Relaxed structures: Sn4ZnSe5

In Sn4ZnSe5, every Se atom was replaced by S or Te. Each began in the structure of Sn4ZnSe5, and the atoms and the lattice relaxed within its symmetry.

Sn4ZnSe5 (I4/mmm), unstable to distortion according to a learned potential, relaxed in BLYP (SIESTA):
{"group": "I4/mmm", "cell": {"a": 4.391, "c": 30.653}, "sites": [["Se", "2b", 0, 0, 0.5], ["Se", "4e", 0, 0, 0.0829], ["Se", "4e", 0, 0, 0.2967], ["Sn", "4e", 0, 0, 0.2019], ["Sn", "4e", 0, 0, 0.4089], ["Zn", "2a", 0, 0, 0]]}

Sn4ZnS5 (I4/mmm), unstable to distortion according to a learned potential, relaxed in r2SCAN (VASP):
{"group": "I4/mmm", "cell": {"a": 4.068, "c": 29.981}, "sites": [["S", "2b", 0, 0, 0.5], ["S", "4e", 0, 0, 0.0759], ["S", "4e", 0, 0, 0.2874], ["Sn", "4e", 0, 0, 0.2016], ["Sn", "4e", 0, 0, 0.4138], ["Zn", "2a", 0, 0, 0]]}

Sn4ZnS5 (I4/mmm), unstable to distortion according to a learned potential, relaxed in BLYP (SIESTA):
{"group": "I4/mmm", "cell": {"a": 4.236, "c": 30.619}, "sites": [["S", "2b", 0, 0, 0.5], ["S", "4e", 0, 0, 0.0768], ["S", "4e", 0, 0, 0.2916], ["Sn", "4e", 0, 0, 0.2034], ["Sn", "4e", 0, 0, 0.4137], ["Zn", "2a", 0, 0, 0]]}

Sn4ZnTe5 (I4/mmm), unstable to distortion according to a learned potential, relaxed in PBEsol (VASP):
{"group": "I4/mmm", "cell": {"a": 4.394, "c": 30.59}, "sites": [["Sn", "4e", 0, 0, 0.1977], ["Sn", "4e", 0, 0, 0.4027], ["Te", "2b", 0, 0, 0.5], ["Te", "4e", 0, 0, 0.0918], ["Te", "4e", 0, 0, 0.2996], ["Zn", "2a", 0, 0, 0]]}

Sn4ZnTe5 (I4/mmm), unstable to distortion according to a learned potential, relaxed in BLYP (SIESTA):
{"group": "I4/mmm", "cell": {"a": 4.625, "c": 32.154}, "sites": [["Sn", "4e", 0, 0, 0.1999], ["Sn", "4e", 0, 0, 0.4049], ["Te", "2b", 0, 0, 0.5], ["Te", "4e", 0, 0, 0.0887], ["Te", "4e", 0, 0, 0.299], ["Zn", "2a", 0, 0, 0]]}

Sn4ZnS5 (I4/mmm), held on the lattice of Sn4ZnSe5, relaxed in r2SCAN (VASP):
{"group": "I4/mmm", "cell": {"a": 4.24, "c": 29.868}, "sites": [["S", "2b", 0, 0, 0.5], ["S", "4e", 0, 0, 0.0756], ["S", "4e", 0, 0, 0.2893], ["Sn", "4e", 0, 0, 0.2039], ["Sn", "4e", 0, 0, 0.4154], ["Zn", "2a", 0, 0, 0]]}

Sn4ZnS5 (I4/mmm), held on the lattice of Sn4ZnSe5, relaxed in PBEsol (VASP):
{"group": "I4/mmm", "cell": {"a": 4.169, "c": 28.951}, "sites": [["S", "2b", 0, 0, 0.5], ["S", "4e", 0, 0, 0.0789], ["S", "4e", 0, 0, 0.2926], ["Sn", "4e", 0, 0, 0.2029], ["Sn", "4e", 0, 0, 0.412], ["Zn", "2a", 0, 0, 0]]}

Sn4ZnS5 (I4/mmm), held on the lattice of Sn4ZnSe5, relaxed in BLYP (SIESTA):
{"group": "I4/mmm", "cell": {"a": 4.391, "c": 30.66}, "sites": [["S", "2b", 0, 0, 0.5], ["S", "4e", 0, 0, 0.0757], ["S", "4e", 0, 0, 0.2918], ["Sn", "4e", 0, 0, 0.205], ["Sn", "4e", 0, 0, 0.4156], ["Zn", "2a", 0, 0, 0]]}
